Ni4Sn (R-3m)

Ni4Sn was built from Cu4Sn (R-3m; itself made from Ag4In by substitution) by replacing Cu by Ni.

VASP relaxed the cell in PBEsol, with PBE PAW potentials (Ni, Sn_d), a 500 eV cutoff, Gaussian smearing of 0.1 eV. A copy was also relaxed with the hybrid HSE06 (our DFT code) and the machine-learned potential PET-OMat-S.

Computing times, on virtual CPUs of a shared AMD EPYC server
Method | k-points | One run
PBEsol (VASP) | 15×15×15 | not given
TM (VASP) | 15×15×15 | not given
r2SCAN (our DFT code) | 15×15×15 | 70 s on 2 CPUs
HSE06 (our DFT code) | 12×12×12 | 64 s on 16 CPUs
PET-OMat-S | n/a | under 1 s on 1 CPU
PBEsol+DMFT (w2dynamics) | 14×14×14 | not given
One run is the wall time to compute the 5-atom cell from scratch, at fixed geometry with those k-points, plus any analysis of its bands, orbitals and charges, which differs between methods. DMFT's k-points and times are for primitive cells, which can have fewer atoms, and one run covers its bands and all the iterations of its loop.

A machine-learned potential finds that this structure, once disturbed, distorts and gains at least 379 meV per atom. HSE06 tends to make a metal's bands too wide and its moments too large, so a GGA is often nearer to measurement. The density of states is a broadened average over interpolated bands, and can be 20% or more from the value at the Fermi level itself. Bulk Ni4Sn was computed with parallel spins. At its relaxed geometry under PBEsol, one antiparallel start ends about 35 meV per magnetic atom higher, and no other order was tried.

The crystal is trigonal (R-3m). Its primitive cell in fractional coordinates:
a, b, c = 2.796, 2.796, 9.737 Å; α, β, γ = 98.25°, 90°, 120°
Ni 0.4051 0.8102 0.2152
Ni 0.8021 0.6042 0.4064
Ni 0.1979 0.3958 0.5936
Ni 0.5949 0.1898 0.7848
Sn 0 0 0

Formation energy (eV/atom): PBEsol gives 0.347, PET-OMat-S gives 0.343
Spin moment per atom (μB): PBEsol gives 0.33, HSE06 gives 0.59
Volume per atom (Å³): PBEsol gives 13.00, PET-OMat-S gives 13.44
Bulk modulus (GPa): PET-OMat-S gives 141
Density of states at E_F (states/eV per atom): PBEsol gives 1.44, HSE06 gives 0.36

It has no band gap in PBEsol, and the states at the Fermi level are mainly Ni d. It has none in HSE06 either. Local-orbital PBEsol in the program CP2K has no result, as it didn't converge within the allowed steps. Dynamical mean-field theory (PBEsol+DMFT in w2dynamics; U = 8.5 eV and J = 0.93 eV on Ni d) describes the paramagnet at 600 K. Such results depend on U and J. The paramagnet is a Fermi liquid. It has a mass enhancement of 3.2 and no large unscreened d moment.

At 0 K, r2SCAN in our DFT code finds no imaginary vibration at the zone centre, though PET-OMat-S finds it unstable, with imaginary vibration in a supercell of 80 atoms (down to 50i cm⁻¹). In PBEsol it is unstable against its elements.